Relaxed structures: SnSiGe2

Hydrostatic pressure was applied to SnSiGe2. The atoms and the lattice relaxed at each pressure.

SnSiGe2 (Pmm2), relaxed in PBE (VASP):
{"group": "Pmm2", "cell": {"a": 4.151, "b": 4.204, "c": 5.926}, "sites": [["Ge", "1c", 0.5, 0, 0.2454], ["Ge", "1d", 0.5, 0.5, 0.4805], ["Si", "1a", 0, 0, 0.0168], ["Sn", "1b", 0, 0.5, 0.7574]]}

SnSiGe2 (Pmm2), at 1 GPa, relaxed in PBE (VASP):
{"group": "Pmm2", "cell": {"a": 4.138, "b": 4.171, "c": 5.884}, "sites": [["Ge", "1c", 0.5, 0, 0.2449], ["Ge", "1d", 0.5, 0.5, 0.481], ["Si", "1a", 0, 0, 0.0175], ["Sn", "1b", 0, 0.5, 0.7566]]}

SnSiGe2 (Pmm2), at 2 GPa, relaxed in PBE (VASP):
{"group": "Pmm2", "cell": {"a": 4.116, "b": 4.149, "c": 5.853}, "sites": [["Ge", "1c", 0.5, 0, 0.2449], ["Ge", "1d", 0.5, 0.5, 0.4808], ["Si", "1a", 0, 0, 0.0177], ["Sn", "1b", 0, 0.5, 0.7566]]}

SnSiGe2 (Pmm2), at 3 GPa, relaxed in PBE (VASP):
{"group": "Pmm2", "cell": {"a": 4.094, "b": 4.131, "c": 5.825}, "sites": [["Ge", "1c", 0.5, 0, 0.2449], ["Ge", "1d", 0.5, 0.5, 0.4805], ["Si", "1a", 0, 0, 0.0178], ["Sn", "1b", 0, 0.5, 0.7567]]}

SnSiGe2 (Pmm2), at 4 GPa, relaxed in PBE (VASP):
{"group": "Pmm2", "cell": {"a": 4.074, "b": 4.111, "c": 5.799}, "sites": [["Ge", "1c", 0.5, 0, 0.2449], ["Ge", "1d", 0.5, 0.5, 0.4804], ["Si", "1a", 0, 0, 0.018], ["Sn", "1b", 0, 0.5, 0.7567]]}
